BeMg3Hg3S7 (R3m)

BeMg3Hg3S7 was built from BeCd3Hg3S7 (R3m; itself made from CdS by substitution) by replacing Cd by Mg.

The geometry is from LDA (VASP, 450 eV cutoff) under symmetry constraints. Values from the machine-learned potential PET-OMat-S follow a separate relaxation.

Computing times, on virtual CPUs of a shared server
Method | k-points | One run
LDA (VASP) | 7×7×7 | 2.2 min on 6 CPUs
PET-OMat-S | n/a | under 1 s on 1 CPU
One run is the wall time to compute the 14-atom cell from scratch, at fixed geometry with those k-points, plus any analysis of its bands, orbitals and charges, which differs between methods.

A machine-learned potential finds that this structure, once disturbed, distorts and gains at least 15 meV per atom. Spin-orbit coupling is left out of the properties listed below, though the crystal holds Hg. The formation energy's elemental references include the S8 molecule.

The crystal is trigonal (R3m). Its primitive cell in POSCAR format:
BeMg3Hg3S7
1.0
-3.9458 0 0
1.9729 -3.4171 0
1.9729 1.139 22.8381
Be S Mg Hg
1 7 3 3
Direct
0.1377 0.5688 0.7065
0.9235 0.9618 0.8853
0.4868 0.2434 0.7302
0.0777 0.5388 0.6165
0.6501 0.8251 0.4752
0.2222 0.1111 0.3333
0.7861 0.393 0.1791
0.3593 0.6797 0.039
0.7205 0.8602 0.5807
0.2924 0.1462 0.4386
0.4296 0.7148 0.1444
0.9958 0.9979 0.9937
0.5597 0.2798 0.8395
0.8586 0.4293 0.2878

Band gap (eV): LDA gives 0.54
Formation energy (eV/atom): LDA gives −0.855, PET-OMat-S gives −0.742
Volume per atom (Å³): LDA gives 21.99, PET-OMat-S gives 23.45
Bulk modulus (GPa): PET-OMat-S gives 55

In LDA the gap is direct; the valence edge is mainly S p; the conduction edge is mainly Hg s and S s.

At 0 K, PET-OMat-S finds it unstable, with imaginary vibration in a supercell of 56 atoms (down to 95i cm⁻¹).